Crystal record: Rb2VF4 (I4/mmm)

The starting structure is a calculated one from the Alexandria database (agm001082060).

We optimised the atoms and lattice with plane-wave HSE06 in our DFT code, keeping the symmetry. We then ran PBEsol+SOC (VASP) on the result. For comparison we relaxed it with r2SCAN (our DFT code) and the machine-learned potential MACE-MPA-0+D3(BJ).

Computing times, on virtual CPUs of a shared AMD EPYC server
Method | k-points | One run
HSE06 (our DFT code) | 3×3×3 | 41 s on 2 CPUs
r2SCAN (our DFT code) | 5×5×5 | 90 s on 1 CPU
PBEsol+SOC (VASP) | 5×5×5 | not given
r2SCAN+D3(BJ) (our DFT code) | 5×5×5 | 38 s on 1 CPU
LC-ωPBE (our DFT code) | 3×3×3 | 74 s on 2 CPUs
MACE-MPA-0+D3(BJ) | n/a | under 1 s on 1 CPU
PBEsol+DMFT (w2dynamics) | 8×8×8 | not given
One run is the wall time to compute the 14-atom cell from scratch, at fixed geometry with those k-points, plus any analysis of its bands, orbitals and charges, which differs between methods. Semilocal runs correct the energies, forces and stresses of HSE06 (our DFT code) and LC-ωPBE (our DFT code) for a coarse k-mesh, and a single run's time leaves them out. DMFT's k-points and times are for primitive cells, which can have fewer atoms, and one run covers its bands and all the iterations of its loop.

The HSE06 k-mesh is coarse, which can put its gap about 0.05 eV off. Bulk Rb2VF4 was computed with one antiparallel order, which can lower its symmetry. At its relaxed geometry under PBEsol, the parallel order ends about 55 meV per magnetic atom higher, and no other order was tried.

Band gap (eV): HSE06 gives 3.22, r2SCAN gives 1.87, PBEsol+SOC gives 0.87
Formation energy (eV/atom): HSE06 gives −3.037, r2SCAN gives −3.051
Volume per atom (Å³): HSE06 gives 17.48, r2SCAN gives 17.08, MACE-MPA-0+D3(BJ) gives 17.84
Bulk modulus (GPa): MACE-MPA-0+D3(BJ) gives 40
Harmonic-mean electron mass (m_e): r2SCAN gives 0.517
Shear modulus (GPa): MACE-MPA-0+D3(BJ) gives 24

LC-ωPBE typically makes a semiconductor's gap 4.5 eV too wide. The hybrid LC-ωPBE in our DFT code disagrees on the band gap, giving 8.94 eV. Dynamical mean-field theory (PBEsol+DMFT in w2dynamics; U = 5.8 eV and J = 0.64 eV on V d; a static U of 12 eV on F p) describes the paramagnet at 600 K. Such results depend on U and J, and a gap is typically 0.6 eV off. The paramagnet is an insulator, whose states are 97% V d just below the gap and 8% just above. It has a gap of about 4.1 eV and unscreened d moments of up to 3.0 μB.

At 0 K, HSE06 finds no imaginary vibration at the zone centre.

data_Rb2VF4
_symmetry_space_group_name_H-M 'I4/mmm'
_symmetry_Int_Tables_number 139
_cell_length_a 4.189
_cell_length_b 4.189
_cell_length_c 13.949
_cell_angle_alpha 90
_cell_angle_beta 90
_cell_angle_gamma 90
loop_
_atom_site_label
_atom_site_fract_x
_atom_site_fract_y
_atom_site_fract_z
F1 0 0.5 0
F2 0 0 0.1498
V1 0 0 0
Rb1 0 0 0.3531

V has 6 F at 2.09 Å.